Relaxed structures: InAl7N8

A uniaxial stress strained InAl7N8 along [100]. Positive strain is tensile. Indices refer to the conventional cell of the ordered crystal (Cm). On the hexagonal axes of the simpler crystal in which Al and In aren't told apart, [100] is of the type <10-14>. The atoms and the rest of the lattice relaxed, so that the only stress is the imposed one.

InAl7N8 (Cm), -0.8% uniaxial strain along [100], relaxed in PBEsol (VASP):
{"group": "Cm", "cell": {"a": 20.931, "b": 3.163, "c": 5.493, "beta": 104.82}, "sites": [["Al", "2a", 0.0032, 0.5, 0.1755], ["Al", "2a", 0.0043, 0, 0.6676], ["Al", "2a", 0.1238, 0.5, 0.9581], ["Al", "2a", 0.1265, 0, 0.4593], ["Al", "2a", 0.2456, 0.5, 0.4067], ["Al", "2a", 0.2475, 0, 0.9177], ["Al", "2a", 0.3762, 0.5, 0.2102], ["In", "2a", 0.3742, 0, 0.7093], ["N", "2a", 0.0301, 0.5, 0.8658], ["N", "2a", 0.033, 0, 0.3657], ["N", "2a", 0.1526, 0.5, 0.3153], ["N", "2a", 0.1533, 0, 0.8229], ["N", "2a", 0.2687, 0, 0.601], ["N", "2a", 0.2798, 0.5, 0.1122], ["N", "2a", 0.4087, 0, 0.1013], ["N", "2a", 0.4124, 0.5, 0.5512]]}

InAl7N8 (Cm), +0.8% uniaxial strain along [100], relaxed in PBEsol (VASP):
{"group": "Cm", "cell": {"a": 21.215, "b": 3.153, "c": 5.481, "beta": 104.68}, "sites": [["Al", "2a", 0.0028, 0.5, 0.8317], ["Al", "2a", 0.0039, 0, 0.3409], ["Al", "2a", 0.1236, 0.5, 0.2894], ["Al", "2a", 0.1259, 0, 0.793], ["Al", "2a", 0.2451, 0.5, 0.0833], ["Al", "2a", 0.2473, 0, 0.5763], ["Al", "2a", 0.3762, 0.5, 0.543], ["In", "2a", 0.3735, 0, 0.0407], ["N", "2a", 0.0307, 0.5, 0.1951], ["N", "2a", 0.0332, 0, 0.7004], ["N", "2a", 0.1529, 0.5, 0.9894], ["N", "2a", 0.1538, 0, 0.4838], ["N", "2a", 0.2691, 0, 0.9356], ["N", "2a", 0.2802, 0.5, 0.446], ["N", "2a", 0.409, 0, 0.7177], ["N", "2a", 0.4129, 0.5, 0.2738]]}

InAl7N8 (Cm), +1.6% uniaxial strain along [100], relaxed in PBEsol (VASP):
{"group": "Cm", "cell": {"a": 21.316, "b": 3.148, "c": 5.475, "beta": 104.22}, "sites": [["Al", "2a", 0.0026, 0.5, 0.8322], ["Al", "2a", 0.0037, 0, 0.341], ["Al", "2a", 0.1235, 0.5, 0.2894], ["Al", "2a", 0.1256, 0, 0.7926], ["Al", "2a", 0.2449, 0.5, 0.0827], ["Al", "2a", 0.2472, 0, 0.5759], ["Al", "2a", 0.3762, 0.5, 0.5435], ["In", "2a", 0.3731, 0, 0.0415], ["N", "2a", 0.031, 0.5, 0.1955], ["N", "2a", 0.0333, 0, 0.7003], ["N", "2a", 0.1531, 0.5, 0.989], ["N", "2a", 0.154, 0, 0.4838], ["N", "2a", 0.2692, 0, 0.9352], ["N", "2a", 0.2804, 0.5, 0.4452], ["N", "2a", 0.4091, 0, 0.7184], ["N", "2a", 0.4131, 0.5, 0.2738]]}

InAl7N8 (Cm), +1.6% uniaxial strain along [100], other dimensions held, relaxed in PBEsol (VASP):
{"group": "Cm", "cell": {"a": 21.364, "b": 3.158, "c": 5.493, "beta": 104.5}, "sites": [["Al", "2a", 0.1238, 0, 0.457], ["Al", "2a", 0.2528, 0.5, 0.4238], ["Al", "2a", 0.255, 0, 0.9171], ["Al", "2a", 0.3743, 0.5, 0.2073], ["Al", "2a", 0.3765, 0, 0.7106], ["Al", "2a", 0.4963, 0.5, 0.6592], ["Al", "2a", 0.4974, 0, 0.1682], ["In", "2a", 0.1267, 0.5, 0.9591], ["N", "2a", 0.087, 0, 0.7262], ["N", "2a", 0.0909, 0.5, 0.2818], ["N", "2a", 0.2197, 0, 0.5543], ["N", "2a", 0.2307, 0.5, 0.0644], ["N", "2a", 0.3461, 0.5, 0.516], ["N", "2a", 0.3469, 0, 0.0107], ["N", "2a", 0.4668, 0.5, 0.2997], ["N", "2a", 0.4691, 0, 0.8046]]}
